Ti6GaSn (P-6m2)

This crystal was built from Mn6GaSn (P-6m2; itself made from Mn3Ga by substitution) by replacing Mn by Ti.

The geometry is from PBEsol (420 eV cutoff) under symmetry constraints. Single-point runs followed with r2SCAN. Values from the machine-learned potential SevenNet-l3i5 follow a separate relaxation.

Computing times, on virtual CPUs of a shared Intel Xeon (Granite Rapids) server
Method | k-points | One run
PBEsol | 8×8×9 | 76 s on 1 CPU
r2SCAN | 8×8×9 | 46 s on 1 CPU
SevenNet-l3i5 | n/a | under 1 s on 1 CPU
One run is the wall time to compute the 8-atom cell from scratch, at fixed geometry with those k-points, plus any analysis of its bands, orbitals and charges, which differs between methods.

The density of states is a broadened average over interpolated bands, and can be 20% or more from the value at the Fermi level itself. The orbitals' densities at the program's own Fermi level add up to more than the PBEsol density of states. Two such values in three are over 10% too low, and some by half.

The crystal is hexagonal (P-6m2). Its primitive cell in POSCAR format:
Ti6GaSn
1.0
0 4.9692 2.869
0 -4.9692 2.869
4.6556 0 0
Ti Ga Sn
6 1 1
Direct
0.1657 0.3315 0.5
0.6685 0.8343 0.5
0.1657 0.8343 0.5
0.831 0.6621 0
0.3379 0.169 0
0.831 0.169 0
0.6667 0.3333 0.5
0.3333 0.6667 0

Property | Method and value
Formation energy (eV/atom) | PBEsol gives −0.343, SevenNet-l3i5 gives −0.352
Volume per atom (Å³) | PBEsol gives 16.59, SevenNet-l3i5 gives 17.23
Bulk modulus (GPa) | SevenNet-l3i5 gives 120
Density of states at E_F (states/eV per atom) | PBEsol gives 0.79, r2SCAN gives 0.67

It has no band gap in PBEsol, and the states at the Fermi level are mainly Ti d.

At 0 K, SevenNet-l3i5 finds no imaginary vibration in a supercell of 64 atoms.